Relaxed structures: In6Si6PTe17

A second P atom was put on Te sites at different distances from the first, in P-doped InSiTe3. All runs used one cell of 30 atoms, in which the atoms and the lattice relaxed.

In6Si6PTe17 (Cm), relaxed in r2SCAN+D3(BJ):
{"group": "Cm", "cell": {"a": 15.996, "b": 12.168, "c": 10.056, "beta": 109.88}, "sites": [["In", "4b", 0.1673, 0.1672, 0.3325], ["In", "4b", 0.3458, 0.3465, 0.6735], ["In", "4b", 0.4985, 0.1683, 0.9984], ["P", "2a", 0.4666, 0.5, 0.6982], ["Si", "2a", 0.0378, 0, 0.9293], ["Si", "2a", 0.1137, 0.5, 0.3881], ["Si", "2a", 0.22, 0.5, 0.2802], ["Si", "2a", 0.2813, 0, 0.7148], ["Si", "2a", 0.3896, 0, 0.6109], ["Si", "2a", 0.4434, 0.5, 0.0595], ["Te", "2a", 0.026, 0, 0.3209], ["Te", "2a", 0.1406, 0.5, 0.0189], ["Te", "2a", 0.1909, 0.5, 0.649], ["Te", "2a", 0.3097, 0, 0.3489], ["Te", "2a", 0.3577, 0, 0.9773], ["Te", "4b", 0.0214, 0.3306, 0.3077], ["Te", "4b", 0.1379, 0.1647, 0.0192], ["Te", "4b", 0.1949, 0.1739, 0.6412], ["Te", "4b", 0.3121, 0.3308, 0.3582], ["Te", "4b", 0.3515, 0.3296, 0.9799], ["Te", "4b", 0.4819, 0.1696, 0.6914]]}

In6Si6PTe17 (Cm), relaxed in rVV10:
{"group": "Cm", "cell": {"a": 15.954, "b": 12.416, "c": 10.109, "beta": 108.55}, "sites": [["In", "4b", 0.1672, 0.1671, 0.3329], ["In", "4b", 0.3473, 0.347, 0.6728], ["In", "4b", 0.4982, 0.168, 0.9985], ["P", "2a", 0.4712, 0.5, 0.6979], ["Si", "2a", 0.039, 0, 0.9292], ["Si", "2a", 0.1129, 0.5, 0.3892], ["Si", "2a", 0.2215, 0.5, 0.2789], ["Si", "2a", 0.2794, 0, 0.7155], ["Si", "2a", 0.3903, 0, 0.6097], ["Si", "2a", 0.4415, 0.5, 0.0608], ["Te", "2a", 0.022, 0, 0.3232], ["Te", "2a", 0.1439, 0.5, 0.0169], ["Te", "2a", 0.1884, 0.5, 0.6509], ["Te", "2a", 0.313, 0, 0.3468], ["Te", "2a", 0.3539, 0, 0.9786], ["Te", "4b", 0.0188, 0.3317, 0.3111], ["Te", "4b", 0.1401, 0.164, 0.0157], ["Te", "4b", 0.1919, 0.173, 0.6442], ["Te", "4b", 0.315, 0.3316, 0.3549], ["Te", "4b", 0.3483, 0.3303, 0.9829], ["Te", "4b", 0.4848, 0.1682, 0.6881]]}

In3Si3PTe8 (P1), close pair, relaxed in r2SCAN+D3(BJ):
30
Lattice="6.953 0.0183 7.1738 -3.4599 6.0305 7.1731 -3.4758 -6.0214 7.1566" pbc="T T T"
Si 0.112 0.194 0.939
Te -2.298 -3.98 5.028
Te 4.52 -0.002 5.123
Te -2.262 3.914 5.122
Te 1.118 -2.075 5.39
Te -2.355 -0.068 5.388
Te 1.206 2.091 5.462
Si 0.012 0.022 6.174
In 3.488 -1.978 7.178
In -3.457 2.032 7.178
In -0.137 -4.117 7.268
In -3.495 -2.178 7.268
Si 0.007 0.011 8.484
Te -1.188 -2.062 9.229
Te 2.411 -0.012 9.194
Te -1.215 2.081 9.194
Te 1.207 -2.032 12.396
Te -2.361 0.028 12.396
Te 1.199 2.075 12.433
Si 0.007 0.01 13.186
In 0.214 -4.034 14.463
In -3.599 -1.832 14.464
Si 0.008 0.01 15.488
P 2.413 -4.032 15.946
P -4.697 0.073 15.946
Te 2.404 4.162 16.138
Te -1.177 -2.04 16.25
Te 2.38 0.016 16.253
Te -1.174 2.067 16.253
Si -0.001 -0.003 20.133

In3Si3PTe8 (P1), close pair, relaxed in rVV10:
30
Lattice="7.089 0.0312 7.1329 -3.5167 6.1512 7.1322 -3.5494 -6.1452 7.1105" pbc="T T T"
Si 0.113 0.194 0.946
Te -2.346 -4.064 4.928
Te 4.625 0.004 5.015
Te -2.307 4.003 5.015
Te 1.14 -2.094 5.294
Te -2.383 -0.061 5.294
Te 1.236 2.14 5.372
Si 0.022 0.038 6.089
In 3.551 -2.007 7.134
In -3.515 2.069 7.134
In -0.154 -4.203 7.241
In -3.563 -2.235 7.239
In 3.78 2.022 7.281
In -0.136 4.282 7.28
Si 0.01 0.018 8.436
Te -1.202 -2.079 9.238
Te 2.441 -0.006 9.205
Te -1.227 2.11 9.204
Te 1.231 -2.059 12.275
Te -2.398 0.036 12.274
Te 1.218 2.108 12.307
Si 0.008 0.012 13.09
Si 0.009 0.015 15.422
P 2.474 -4.126 15.908
P -4.811 0.077 15.908
Te 2.466 4.268 16.095
Te -1.194 -2.069 16.218
Te 2.418 0.016 16.218
Te -1.193 2.101 16.217
Si 0.009 0.011 19.98

In3Si3PTe8 (P1), middle pair, spin-polarized, relaxed in r2SCAN+D3(BJ):
30
Lattice="6.9815 0.0267 7.1092 -3.4692 6.0599 7.111 -3.4826 -6.0295 7.0766" pbc="T T T"
Si 0.219 0.015 1.157
Te -2.304 -4.068 5.147
Te -2.339 0.019 5.191
Te 4.659 -0.026 5.222
Te 1.153 -2.09 5.297
Te 1.163 2.111 5.266
P -2.296 4.02 5.347
Si 0.021 0.02 5.996
In -3.455 -2.015 7.059
In 3.508 2.032 7.111
In -0.287 4.222 7.11
In -0.129 -4.16 7.245
Si 0.004 0.033 8.305
Te 2.394 0.019 9.049
Te -1.204 -2.023 9.058
Te -1.211 2.077 9.07
Te 1.211 -2.026 12.249
Te -2.373 0.066 12.229
Te 1.181 2.11 12.239
Si 0.005 0.036 12.995
In 3.569 2.249 14.05
In 0.049 4.056 14.238
Si 0.025 0.028 15.303
P -4.599 0.035 15.95
Te -1.215 -2.007 16.032
Te 2.419 0.102 15.999
Te 2.384 -3.966 16.073
Te -1.155 2.073 16.107
Te 2.403 4.085 16.147
Si 0.126 -0.14 20.136

In3Si3PTe8 (P1), middle pair, spin-polarized, relaxed in rVV10:
30
Lattice="7.1138 0.0495 7.0579 -3.5142 6.1859 7.0583 -3.5647 -6.1743 7.0227" pbc="T T T"
Si 0.217 0.02 1.174
Te -2.358 -4.194 5.039
Te -2.361 0.022 5.074
Te 4.75 -0.022 5.129
Te 1.193 2.151 5.149
Te 1.18 -2.124 5.198
P -2.334 4.131 5.235
Si 0.041 0.022 5.899
In -3.517 -2.067 6.991
In 3.581 2.089 7.058
In -0.3 4.33 7.059
In -0.155 -4.268 7.233
Si 0.008 0.041 8.241
Te -1.221 -2.037 9.045
Te 2.426 0.028 9.039
Te -1.231 2.111 9.035
Te 1.225 -2.054 12.1
Te -2.409 0.072 12.104
Te 1.188 2.137 12.094
Si 0.003 0.033 12.898
In 3.654 2.329 13.906
In 0.067 4.141 14.148
Si 0.036 0.014 15.24
P -4.71 0.016 15.904
Te 2.464 0.101 15.94
Te 2.429 -4.042 16.009
Te -1.231 -2.047 15.99
Te -1.164 2.095 16.065
Te 2.488 4.2 16.101
Si 0.126 -0.137 19.965

In3Si3PTe8 (C2/m), far pair, relaxed in r2SCAN+D3(BJ):
{"group": "C2/m", "cell": {"a": 15.833, "b": 12.052, "c": 10.055, "beta": 110.18}, "sites": [["In", "4g", 0, 0.1678, 0], ["In", "8j", 0.1781, 0.3419, 0.3407], ["P", "4i", 0.2025, 0, 0.6312], ["Si", "4i", 0.054, 0.5, 0.9473], ["Si", "4i", 0.1331, 0, 0.3994], ["Si", "4i", 0.2293, 0, 0.2697], ["Te", "4i", 0.0226, 0.5, 0.3149], ["Te", "4i", 0.143, 0, 0.0081], ["Te", "8j", 0.035, 0.1688, 0.3133], ["Te", "8j", 0.1473, 0.3297, 0.0268], ["Te", "8j", 0.1775, 0.3288, 0.6472]]}

In3Si3PTe8 (C2/m), far pair, relaxed in rVV10:
{"group": "C2/m", "cell": {"a": 15.899, "b": 12.302, "c": 10.069, "beta": 109.01}, "sites": [["In", "4g", 0, 0.1672, 0], ["In", "8j", 0.1802, 0.3431, 0.3413], ["P", "4i", 0.198, 0, 0.6318], ["Si", "4i", 0.0543, 0.5, 0.9452], ["Si", "4i", 0.1313, 0, 0.399], ["Si", "4i", 0.2291, 0, 0.2667], ["Te", "4i", 0.0212, 0.5, 0.3191], ["Te", "4i", 0.1458, 0, 0.003], ["Te", "8j", 0.0333, 0.1684, 0.317], ["Te", "8j", 0.1492, 0.331, 0.0229], ["Te", "8j", 0.1754, 0.3303, 0.6526]]}
